Magnetic moments of Cd2MnV2O8 (Cmce)

The starting structure is that of Mg2CoV2O8 (Cmce), with Co replaced by Mn, and Mg replaced by Cd.

VASP relaxed the atoms and the lattice in PBE+U, with PBE PAW potentials (O, V_pv, Mn_pv, Cd), a 520 eV cutoff, Gaussian smearing of 0.05 eV, U = 3.25 eV on V d, U = 3.9 eV on Mn d and 4×4×3 k-points along the computed cell's own vectors. r2SCAN was run once at that geometry, with no U, from the same starting spins. The spins are collinear and spin–orbit coupling is left out, so no moment has an orbital part. An atom's moment is the part within a sphere round it, so the atoms' moments needn't add up to the cell's. In a test, such moments on V to Ni lay typically 0.2 to 0.4 μB from measured ordered moments. In a test, a search of spin orders like the one below ended with antiparallel spins for three in four known antiferromagnets, and with parallel ones for seven in eight ferromagnets.

Computing times, on virtual CPUs of a shared server
Method | k-points | Work | Runs | Total CPU time
PBE+U (VASP) | 4×4×3 | 1 cell of 26 atoms, relaxed | 3 | 2.4 h
r2SCAN (VASP) | 4×4×3 | 1 cell of 26 atoms, fixed geometry | 1 | 98 min
A total includes any relaxation, mostly from another method's geometry, and further runs for band edges, spin states, other properties or references, whose cells and meshes can differ.

The PBE+U formation energy is against the pure elements, each relaxed by the same method but with no U on V or Mn. It includes the fitted corrections of Wang et al. (2021) that the Materials Project uses: −0.687 eV for each O, −1.700 eV for each V and −1.668 eV for each Mn. In a test on known compounds, such values lay typically 0.05 eV per atom from measured enthalpies, and over 0.18 in one case of ten. It doesn't show whether the crystal is stable against other compounds.

The crystal is orthorhombic (Cmce). Its 26-atom cell in POSCAR format:
Cd2MnV2O8
1.0
3.2462 -6.2031 0
3.2462 6.2031 0
0 0 8.7733
O V Mn Cd
16 4 2 4
Direct
0.8319 0.6088 0.4885
0.6088 0.8319 0.5115
0.1088 0.3319 0.9885
0.3319 0.1088 0.0115
0.1681 0.3912 0.5115
0.3912 0.1681 0.4885
0.8912 0.6681 0.0115
0.6681 0.8912 0.9885
0.264 0.736 0.724
0.736 0.264 0.276
0.236 0.764 0.224
0.764 0.236 0.776
0.9984 0.0016 0.7435
0.0016 0.9984 0.2565
0.5016 0.4984 0.2435
0.4984 0.5016 0.7565
0.3856 0.6144 0.6234
0.6144 0.3856 0.3766
0.1144 0.8856 0.1234
0.8856 0.1144 0.8766
0 0 0.5
0.5 0.5 0
0.891 0.609 0.75
0.609 0.891 0.25
0.109 0.391 0.25
0.391 0.109 0.75

Spin moments in μB, in the same order of atoms:
PBE+U: 0.00 0.00 0.00 0.00 0.00 0.00 0.00 0.00 0.00 0.00 0.00 0.00 0.00 0.00 0.00 0.00 0.10 0.10 0.10 0.10 4.60 4.60 0.00 0.00 0.00 0.00
r2SCAN: 0.00 0.00 0.00 0.00 0.00 0.00 0.00 0.00 0.00 0.00 0.00 0.00 0.02 0.02 0.02 0.02 0.12 0.12 0.12 0.12 4.50 4.50 0.00 0.00 0.00 0.00

Property | Method and value
Net spin moment of the 26-atom cell | PBE+U gives 10.00 μB, r2SCAN gives 10.00 μB
Formation energy | PBE+U gives −2.061 eV/atom
Volume | PBE+U gives 13.59 Å³ per atom

In PBE+U the state given has parallel spins, and a gap at the computed k-points. Its spins started with sizes of 3 μB on V and 5 μB on Mn. The crystal was first relaxed from a start with parallel spins, and one other pattern of signs was then tried at that geometry. The first state is the one given. The other had antiparallel spins that cancel, and lay within 1 meV per atom of Mn of it, above or below. So small a difference leaves the true order open. The relaxation kept the symmetry of the atoms and their starting spins. Any distortions of under 0.02 Å were then averaged out.